Relaxed structures: FePt3

Films of FePt3 were cut with (0001), (10-10) or (10-11) faces. Each has the bulk's composition, and bare surfaces. Indices refer to the conventional cell of the ordered crystal (P63/mmc). On the hexagonal axes of the simpler crystal in which Fe and Pt aren't told apart, (0001) is of the type {0001}, (10-10) is of the type {10-10} and (10-11) is of the type {10-12}. The in-plane lattice was held at the bulk's, and all atoms relaxed.

The (0001) surface of FePt3 (P63/mmc), 8.9 Å film, spin-polarized, relaxed in r2SCAN:
16
Lattice="5.5236 0 0 -2.7618 4.7836 0 0 0 19.6814" pbc="T T F"
Pt 0 1.632 6.501
Pt -1.348 3.967 6.501
Pt 1.348 3.967 6.501
Fe 2.762 1.595 6.605
Pt 1.385 0.8 8.73
Pt 4.139 0.8 8.73
Fe 0 3.189 8.693
Pt 2.762 3.184 8.73
Pt 0 1.599 10.952
Fe 2.762 1.595 10.988
Pt -1.377 3.984 10.952
Pt 1.377 3.984 10.952
Fe 0 3.189 13.076
Pt 1.414 0.816 13.18
Pt 4.11 0.816 13.18
Pt 2.762 3.151 13.18

The (0001) surface of FePt3 (P63/mmc), 8.9 Å film, spin-polarized, relaxed in PBEsol:
16
Lattice="5.4565 0 0 -2.7282 4.7254 0 0 0 19.6814" pbc="T T F"
Pt 0 1.609 6.506
Pt -1.335 3.921 6.506
Pt 1.335 3.921 6.506
Fe 2.728 1.575 6.598
Pt 1.371 0.792 8.733
Pt 4.085 0.792 8.733
Pt 2.728 3.142 8.733
Fe 0 3.15 8.697
Pt 0 1.584 10.949
Pt -1.357 3.934 10.949
Pt 1.357 3.934 10.949
Fe 2.728 1.575 10.985
Fe 0 3.15 13.083
Pt 1.393 0.804 13.175
Pt 4.063 0.804 13.175
Pt 2.728 3.117 13.175

The (10-10) surface of FePt3 (P63/mmc), 9.5 Å film, spin-polarized, relaxed in r2SCAN:
16
Lattice="5.5236 0 0 0 4.4584 0 0 0 20.863" pbc="T T F"
Pt 1.386 1.115 6.624
Pt 4.137 1.115 6.624
Pt 0 3.344 7.101
Fe 2.762 3.344 7.294
Fe 0 1.115 8.836
Pt 2.762 1.115 8.926
Pt 1.344 3.344 9.596
Pt 4.18 3.344 9.596
Pt 1.344 1.115 11.267
Pt 4.18 1.115 11.267
Pt 2.762 3.344 11.937
Fe 0 3.344 12.027
Fe 2.762 1.115 13.569
Pt 0 1.115 13.762
Pt 1.386 3.344 14.239
Pt 4.137 3.344 14.239

The (10-10) surface of FePt3 (P63/mmc), 9.5 Å film, spin-polarized, relaxed in PBEsol:
16
Lattice="5.4565 0 0 0 4.4541 0 0 0 20.863" pbc="T T F"
Pt 1.362 1.114 6.67
Pt 4.094 1.114 6.67
Pt 0 3.341 7.142
Fe 2.728 3.341 7.27
Fe 0 1.114 8.87
Pt 2.728 1.114 8.955
Pt 1.333 3.341 9.591
Pt 4.123 3.341 9.591
Pt 1.333 1.114 11.272
Pt 4.123 1.114 11.272
Pt 2.728 3.341 11.908
Fe 0 3.341 11.993
Fe 2.728 1.114 13.593
Pt 0 1.114 13.721
Pt 1.362 3.341 14.193
Pt 4.094 3.341 14.193

The (10-11) surface of FePt3 (P63/mmc), 9.7 Å film, spin-polarized, relaxed in r2SCAN:
24
Lattice="5.5236 0 0 -2.7618 6.539 0 0 0 22.1836" pbc="T T F"
Fe 2.762 0.313 6.722
Pt 0 0.373 6.721
Pt -1.368 4.81 7.548
Pt 1.368 4.81 7.548
Pt 1.385 2.199 8.022
Pt 4.139 2.199 8.022
Pt 2.762 0.055 9.207
Fe 2.762 6.505 9.213
Pt 2.762 3.842 9.737
Fe 0 3.86 9.718
Pt 1.365 1.745 10.829
Pt 4.159 1.745 10.829
Pt -1.397 5.566 11.354
Pt 1.397 5.566 11.354
Pt 0 3.469 12.447
Fe 2.762 3.451 12.466
Pt 2.762 0.717 12.976
Fe 0 0.806 12.971
Pt -1.377 5.112 14.161
Pt 1.377 5.112 14.161
Pt 1.394 2.501 14.635
Pt 4.129 2.501 14.635
Pt 0 0.399 15.462
Fe 2.762 0.459 15.462

The (10-11) surface of FePt3 (P63/mmc), 9.7 Å film, spin-polarized, relaxed in PBEsol:
24
Lattice="5.4565 0 0 -2.7282 6.4938 0 0 0 22.1836" pbc="T T F"
Fe 2.728 0.346 6.738
Pt 0 0.388 6.706
Pt -1.356 4.807 7.59
Pt 1.356 4.807 7.59
Pt 1.362 2.19 8.043
Pt 4.094 2.19 8.043
Fe 0 0.013 9.211
Pt 2.728 0.065 9.221
Fe 0 3.833 9.718
Pt 2.728 3.818 9.741
Pt 1.348 1.739 10.841
Pt 4.108 1.739 10.841
Pt -1.38 5.522 11.342
Pt 1.38 5.522 11.342
Pt 0 3.443 12.443
Fe 2.728 3.427 12.465
Pt 2.728 0.701 12.963
Fe 0 0.754 12.972
Pt -1.366 5.07 14.14
Pt 1.366 5.07 14.14
Pt 1.372 2.453 14.594
Pt 4.085 2.453 14.594
Fe 2.728 0.421 15.446
Pt 0 0.379 15.477
